Computed properties of Ba3Ru4Ga4 (I-43m)

The starting structure is a calculated one from the Alexandria database (agm002275241).

Our DFT code relaxed the cell in r2SCAN, with our DFT code's soft PAW datasets, plane waves to 500 eV, Gaussian smearing of 0.02 eV. A copy was also relaxed with PBEsol (our DFT code), the machine-learned potential PET-MAD-S 1.6 and AM05 (VASP).

Computing times, on virtual CPUs of a shared AMD EPYC server
Method | k-points | One run
r2SCAN (our DFT code) | 4×4×4 | 33 s on 1 CPU
r2SCAN (VASP) | 4×4×4 | not given
PBEsol (our DFT code) | 4×4×4 | 22 s on 1 CPU
AM05 (VASP) | 4×4×4 | not given
r2SCAN+SOC (our DFT code) | 4×4×4 | 58 s on 2 CPUs
HSE06 (VASP) | 2×2×2 | not given
PET-MAD-S 1.6 | n/a | under 1 s on 1 CPU
One run is the wall time to compute the 11-atom cell from scratch, at fixed geometry with those k-points, plus any analysis of its bands, orbitals and charges, which differs between methods. Semilocal runs correct the energies, forces and stresses of HSE06 (VASP) for a coarse k-mesh, and a single run's time leaves them out.

Cubic, I-43m (No. 217), with a = 7.916 Å
Ga 8c (0.307, 0.307, 0.307)
Ru 8c (0.120, 0.120, 0.120)
Ba 6b (0, 0, 1/2)

Formation energy (eV/atom): r2SCAN gives −0.270, PBEsol gives −0.219, PET-MAD-S 1.6 gives −0.287, AM05 gives −0.179
Bulk modulus (GPa): PBEsol gives 76, PET-MAD-S 1.6 gives 69
Shear modulus (GPa): PBEsol gives 29, PET-MAD-S 1.6 gives 24

The hybrid HSE06 in our DFT code has no result, as its electronic state failed the program's own checks.

At 0 K, PBEsol finds no imaginary vibration at the zone centre.